Relaxed structures: Zn3Hg3S4Te2

In Zn3Hg3S4Te2, every Zn atom was replaced by Mg or Mn. Each began in the structure of Zn3Hg3S4Te2, and the atoms and the lattice relaxed within its symmetry.

Mg3Hg3S4Te2 (P3m1), relaxed in PBEsol (VASP):
{"group": "P3m1", "cell": {"a": 4.256, "c": 20.583}, "sites": [["Hg", "1a", 0, 0, 0.5019], ["Hg", "1a", 0, 0, 0.8505], ["Hg", "1c", "2/3", "1/3", 0.3421], ["Mg", "1a", 0, 0, 0.1448], ["Mg", "1c", "2/3", "1/3", 0.0005], ["Mg", "1c", "2/3", "1/3", 0.6531], ["S", "1a", 0, 0, 0.6281], ["S", "1a", 0, 0, 0.9744], ["S", "1c", "2/3", "1/3", 0.1194], ["S", "1c", "2/3", "1/3", 0.4657], ["Te", "1a", 0, 0, 0.2825], ["Te", "1c", "2/3", "1/3", 0.7908]]}

Mn3Hg3S4Te2 (P3m1), spin-polarized, relaxed in PBEsol (VASP):
{"group": "P3m1", "cell": {"a": 4.186, "c": 20.319}, "sites": [["Hg", "1a", 0, 0, 0.5055], ["Hg", "1a", 0, 0, 0.8534], ["Hg", "1c", "2/3", "1/3", 0.3406], ["Mn", "1a", 0, 0, 0.1413], ["Mn", "1c", "2/3", "1/3", 0.0023], ["Mn", "1c", "2/3", "1/3", 0.6546], ["S", "1a", 0, 0, 0.632], ["S", "1a", 0, 0, 0.9778], ["S", "1c", "2/3", "1/3", 0.1205], ["S", "1c", "2/3", "1/3", 0.4643], ["Te", "1a", 0, 0, 0.2744], ["Te", "1c", "2/3", "1/3", 0.7873]]}

Mn3Hg3S4Te2 (P3m1), held on the lattice of Zn3Hg3S4Te2, spin-polarized, relaxed in r2SCAN (VASP):
{"group": "P3m1", "cell": {"a": 4.119, "c": 20.906}, "sites": [["Hg", "1a", 0, 0, 0.5062], ["Hg", "1a", 0, 0, 0.8527], ["Hg", "1c", "2/3", "1/3", 0.3438], ["Mn", "1a", 0, 0, 0.1472], ["Mn", "1c", "2/3", "1/3", 0.0021], ["Mn", "1c", "2/3", "1/3", 0.6563], ["S", "1a", 0, 0, 0.6285], ["S", "1a", 0, 0, 0.9729], ["S", "1c", "2/3", "1/3", 0.118], ["S", "1c", "2/3", "1/3", 0.4632], ["Te", "1a", 0, 0, 0.2769], ["Te", "1c", "2/3", "1/3", 0.786]]}

Mn3Hg3S4Te2 (P3m1), held on the lattice of Zn3Hg3S4Te2, spin-polarized, relaxed in PBEsol (VASP):
{"group": "P3m1", "cell": {"a": 4.084, "c": 20.767}, "sites": [["Hg", "1a", 0, 0, 0.5081], ["Hg", "1a", 0, 0, 0.8545], ["Hg", "1c", "2/3", "1/3", 0.3431], ["Mn", "1a", 0, 0, 0.1444], ["Mn", "1c", "2/3", "1/3", 0.0037], ["Mn", "1c", "2/3", "1/3", 0.6563], ["S", "1a", 0, 0, 0.6302], ["S", "1a", 0, 0, 0.9747], ["S", "1c", "2/3", "1/3", 0.119], ["S", "1c", "2/3", "1/3", 0.4625], ["Te", "1a", 0, 0, 0.273], ["Te", "1c", "2/3", "1/3", 0.7844]]}
